Relaxed structures: Ru4RhNi3

In Ru4RhNi3, a fraction x of the Rh atoms was replaced by Co. Every composition used one cell of 16 atoms with 2 of these sites, and the atoms and the lattice relaxed.

Ru4RhNi3 (Imm2), relaxed in r2SCAN:
{"group": "Imm2", "cell": {"a": 2.663, "b": 16.497, "c": 4.57}, "sites": [["Ni", "2a", 0, 0, 0.333], ["Ni", "4d", 0, 0.2506, 0.3323], ["Rh", "2b", 0, 0.5, 0.331], ["Ru", "4d", 0, 0.1274, 0.6619], ["Ru", "4d", 0, 0.3731, 0.6738]]}

Ru4RhNi3 (Imm2), relaxed in PBEsol:
{"group": "Imm2", "cell": {"a": 2.649, "b": 16.466, "c": 4.548}, "sites": [["Ni", "2a", 0, 0, 0.3335], ["Ni", "4d", 0, 0.2505, 0.3324], ["Rh", "2b", 0, 0.5, 0.3312], ["Ru", "4d", 0, 0.1271, 0.6624], ["Ru", "4d", 0, 0.3732, 0.6729]]}

Ru8CoRhNi6 (Cm), spin-polarized, relaxed in PBEsol:
{"group": "Cm", "cell": {"a": 5.249, "b": 16.347, "c": 5.248, "beta": 119.88}, "sites": [["Co", "2a", 0.3335, 0, 0.1657], ["Ni", "2a", 0.3325, 0.5, 0.1654], ["Ni", "2a", 0.3346, 0, 0.668], ["Ni", "4b", 0.3323, 0.2507, 0.6644], ["Ni", "4b", 0.3346, 0.2499, 0.1688], ["Rh", "2a", 0.334, 0.5, 0.6673], ["Ru", "4b", 0.1632, 0.3749, 0.3275], ["Ru", "4b", 0.1633, 0.3728, 0.8358], ["Ru", "4b", 0.1667, 0.1244, 0.3339], ["Ru", "4b", 0.1727, 0.1258, 0.8363]]}

Ru4CoNi3 (Imm2), spin-polarized, relaxed in r2SCAN:
{"group": "Imm2", "cell": {"a": 2.632, "b": 16.285, "c": 4.556}, "sites": [["Co", "2a", 0, 0, 0.3361], ["Ni", "2b", 0, 0.5, 0.3314], ["Ni", "4d", 0, 0.2495, 0.3332], ["Ru", "4d", 0, 0.1252, 0.6677], ["Ru", "4d", 0, 0.3757, 0.6653]]}
